Relaxed structures: HfNi2Si2

Biaxial strain was applied to HfNi2Si2 in the (001) plane. Positive strain is tensile. The atoms and the rest of the lattice relaxed, so that the only stress is the imposed one.

HfNi2Si2 (I4/mmm), -1.6% biaxial strain in the (001) plane, relaxed in PBE (VASP):
{"group": "I4/mmm", "cell": {"a": 3.692, "c": 9.853}, "sites": [["Hf", "2a", 0, 0, 0], ["Ni", "4d", 0, 0.5, 0.25], ["Si", "4e", 0, 0, 0.383]]}

HfNi2Si2 (I4/mmm), -0.8% biaxial strain in the (001) plane, relaxed in PBE (VASP):
{"group": "I4/mmm", "cell": {"a": 3.722, "c": 9.771}, "sites": [["Hf", "2a", 0, 0, 0], ["Ni", "4d", 0, 0.5, 0.25], ["Si", "4e", 0, 0, 0.382]]}

HfNi2Si2 (I4/mmm), +0.8% biaxial strain in the (001) plane, relaxed in PBE (VASP):
{"group": "I4/mmm", "cell": {"a": 3.782, "c": 9.608}, "sites": [["Hf", "2a", 0, 0, 0], ["Ni", "4d", 0, 0.5, 0.25], ["Si", "4e", 0, 0, 0.3801]]}

HfNi2Si2 (I4/mmm), +1.6% biaxial strain in the (001) plane, relaxed in PBE (VASP):
{"group": "I4/mmm", "cell": {"a": 3.812, "c": 9.53}, "sites": [["Hf", "2a", 0, 0, 0], ["Ni", "4d", 0, 0.5, 0.25], ["Si", "4e", 0, 0, 0.3791]]}

HfNi2Si2 (I4/mmm), +1.6% biaxial strain in the (001) plane, other dimensions held, relaxed in PBE (VASP):
{"group": "I4/mmm", "cell": {"a": 3.812, "c": 9.689}, "sites": [["Hf", "2a", 0, 0, 0], ["Ni", "4d", 0, 0.5, 0.25], ["Si", "4e", 0, 0, 0.3799]]}
